Relaxed structures from a DFT study of interstitial Ru in Y2O3 (Ia-3)

They can include metastable forms and reference structures, such as a clean host or a free molecule. Learned potentials proposed many of the starting structures, and made any amorphous part.

A periodic cell (O48RuY32, charge +6, net moment 4 μB), relaxed in HSE06:
81
Lattice="0 0 -10.6087 0 10.6087 0 10.6087 0 0" pbc="T T T"
Y 2.725 2.938 -10.555
Y 10.58 5.315 -10.534
O 3.817 1.386 -9.566
O 6.781 3.959 -9.629
O 1.492 6.669 -9.538
O 1.068 3.8 -9.29
O 4.18 9.104 -9.273
O 8.789 9.117 -9.29
O 9.542 1.486 -9.244
O 6.656 1.119 -9.112
O 3.955 4.279 -9.148
O 6.646 7.127 -9.14
O 1.349 9.622 -9.147
O 9.176 6.586 -8.819
Y 5.266 2.661 -8.292
Y 0.315 7.965 -8.228
Y 2.988 0.04 -7.965
Y 8.245 0.285 -7.962
Y 7.697 4.996 -7.969
Ru 7.977 7.939 -7.964
Y 2.347 5.244 -7.941
Y 5.02 7.943 -7.7
Y 0.077 2.612 -7.613
O 6.804 9.259 -7.173
O 1.381 0.993 -6.767
O 9.284 4.161 -6.815
O 3.982 6.286 -6.789
O 9.306 8.742 -6.78
O 4.257 1.484 -6.69
O 6.4 3.799 -6.686
O 1.146 6.794 -6.638
O 7.176 6.757 -6.629
O 1.501 3.904 -6.371
O 3.826 9.218 -6.381
O 9.155 1.326 -6.304
Y 2.649 2.311 -5.31
Y 7.984 2.962 -5.258
Y 5.291 5.203 -5.291
Y 0.022 5.27 -5.299
Y 2.695 7.601 -5.251
Y 0.057 0.03 -5.225
Y 5.209 0.041 -5.246
Y 7.972 8.215 -5.008
O 6.761 1.365 -4.307
O 3.861 3.919 -4.295
O 9.138 6.64 -4.168
O 1.513 9.201 -4.247
O 4.334 6.766 -3.959
O 6.309 9.135 -3.978
O 1.031 1.461 -3.93
O 9.572 3.801 -3.922
O 3.918 1.039 -3.834
O 6.699 4.244 -3.811
O 1.407 6.285 -3.765
O 9.25 9.524 -3.813
Y 5.309 2.635 -3.006
Y 0.071 7.932 -2.965
Y 2.316 0.007 -2.654
Y 7.601 0.055 -2.69
Y 3.108 5.341 -2.716
Y 8.318 5.233 -2.635
Y 10.542 2.598 -2.351
Y 5.263 7.992 -2.331
O 1.311 4.392 -1.591
O 9.219 1.034 -1.503
O 6.683 6.371 -1.495
O 3.916 9.578 -1.496
O 6.337 1.493 -1.396
O 4.205 3.824 -1.389
O 1.01 9.177 -1.37
O 9.628 6.768 -1.327
O 1.469 1.463 -1.058
O 3.837 6.693 -1.063
O 6.8 9.268 -1.136
O 9.167 3.927 -1.003
Y 7.958 7.688 -0.306
Y 7.931 2.317 -0.06
Y 5.269 5.248 -0.093
Y 2.636 8.306 -0.078
Y 5.302 0.002 -0.022
Y 0.069 0.108 -0.043

A periodic cell (O48RuY32, charge +1, atomic moments summing to 1 μB), relaxed in r2SCAN:
81
Lattice="0 0 -10.6087 0 10.6087 0 10.6087 0 0" pbc="T T T"
Y 5.311 5.318 -10.604
Y 10.589 10.605 -10.587
O 3.81 1.383 -9.565
O 6.785 3.924 -9.589
O 1.539 6.662 -9.567
O 9.056 9.156 -9.439
O 9.545 1.498 -9.224
O 1.07 3.791 -9.239
O 9.285 6.292 -9.193
O 6.492 6.865 -9.19
O 4.234 9.127 -9.24
O 6.659 1.079 -9.12
O 3.938 4.277 -9.125
O 1.37 9.567 -9.117
Y 5.278 2.662 -8.298
Y 0.107 7.899 -8.301
Y 2.975 0.027 -7.96
Y 7.674 5.191 -7.982
Y 2.33 5.279 -7.951
Ru 7.957 7.957 -7.956
Y 8.241 0.114 -7.929
Y 0.027 2.643 -7.613
Y 5.199 8.014 -7.61
O 1.367 1.029 -6.786
O 9.256 4.227 -6.791
O 3.935 6.347 -6.794
O 4.235 1.514 -6.672
O 6.369 3.807 -6.687
O 1.072 6.787 -6.67
O 9.421 9.048 -6.722
O 6.629 9.622 -6.718
O 6.859 6.758 -6.473
O 9.129 1.381 -6.322
O 1.495 3.922 -6.346
O 3.767 9.252 -6.344
Y 5.261 0.021 -5.269
Y 2.636 2.318 -5.287
Y 7.968 2.991 -5.283
Y 0.003 5.3 -5.302
Y 5.326 5.31 -5.324
Y 2.658 7.607 -5.289
Y 10.603 10.595 -5.308
Y 7.924 8.312 -5.166
O 6.779 1.394 -4.258
O 3.841 3.951 -4.291
O 9.111 6.674 -4.251
O 1.487 9.224 -4.262
O 1.01 1.456 -3.933
O 9.577 3.805 -3.921
O 4.29 6.8 -3.937
O 6.308 9.152 -3.881
O 3.897 1.08 -3.779
O 6.691 4.276 -3.829
O 1.392 6.343 -3.812
O 9.23 9.571 -3.794
Y 5.305 2.674 -2.994
Y 0.016 7.948 -3.002
Y 3.016 5.303 -2.661
Y 8.314 5.275 -2.661
Y 2.291 0.002 -2.64
Y 7.6 0.03 -2.642
Y 0.001 2.631 -2.308
Y 5.29 7.965 -2.3
O 9.223 1.029 -1.473
O 1.409 4.226 -1.523
O 6.684 6.342 -1.508
O 3.914 9.571 -1.49
O 6.338 1.5 -1.381
O 4.295 3.848 -1.369
O 9.606 6.762 -1.421
O 1.015 9.114 -1.365
O 6.803 9.24 -1.051
O 1.465 1.355 -1.011
O 9.136 3.911 -1.045
O 3.818 6.69 -1.04
Y 7.99 7.602 -0.136
Y 5.303 0.005 0.001
Y 7.947 2.315 -0.019
Y 2.669 2.988 -0.015
Y 0.046 5.284 -0.033
Y 2.648 8.308 -0.014
